Tetragonal Au3Hg4 from first principles

This crystal was modelled from Au3Ag4 (Immm) by replacing Ag by Hg.

r2SCAN: meta-GGA DFT (VASP), gave the structure
PBEsol: plane-wave DFT (VASP), relaxed for itself
PET-OMat-S: machine-learned potential, relaxed for itself

Computing times, on virtual CPUs of a shared Intel Xeon server
Method | k-points | One run
r2SCAN (VASP) | 14×14×14 | 9.5 min on 16 CPUs
PBEsol (VASP) | 14×14×14 | 1.7 min on 6 CPUs
MS-PBEl (VASP) | 14×14×14 | 7.6 min on 8 CPUs
PET-OMat-S | n/a | under 1 s on 1 CPU
One run is the wall time to compute the 7-atom cell from scratch, at fixed geometry with those k-points, plus any analysis of its bands, orbitals and charges, which differs between methods.

The cell's proportions changed by 43% as it relaxed. A machine-learned potential finds that this structure, once disturbed, distorts and gains at least 72 meV per atom. The density of states is a broadened average over interpolated bands, and can be 20% or more from the value at the Fermi level itself.

Method | Formation energy (eV/atom) | Volume per atom (Å³) | Density of states at E_F (states/eV per atom)
r2SCAN | 0.101 | 21.07 | 0.34
PBEsol | 0.070 | 19.74 | 0.34
PET-OMat-S | 0.112 | 21.70 | n/a

It has no band gap in r2SCAN.

At 0 K, PET-OMat-S finds a vibration that is very soft or unstable. In r2SCAN it is unstable against its elements.

The crystal is tetragonal (I4/mmm). Its primitive cell in extended XYZ format, in Å:
7
Lattice="-3.8378 0 0 0 0 -3.8377 1.9189 -10.0137 1.9188" pbc="T T T"
Hg -1.919 -4.317 -1.919
Hg 0 -5.696 0
Hg -1.919 -1.438 -1.919
Hg 0 -8.576 0
Au 0 0 0
Au -1.919 -7.23 -1.919
Au 0 -2.784 0